Relaxed structures: LaGdO3

In LaGdO3, every La atom was replaced by Sc, Y or Lu. Each began in the structure of LaGdO3, and the atoms and the lattice relaxed within its symmetry.

LuGdO3 (P3m1), held on the lattice of LaGdO3, spin-polarized, relaxed in PBEsol (VASP):
{"group": "P3m1", "cell": {"a": 3.811, "c": 5.931}, "sites": [["Gd", "1c", "2/3", "1/3", 0.2416], ["Lu", "1a", 0, 0, 0.7296], ["O", "1a", 0, 0, 0.3647], ["O", "1b", "1/3", "2/3", 0.0064], ["O", "1c", "2/3", "1/3", 0.6577]]}
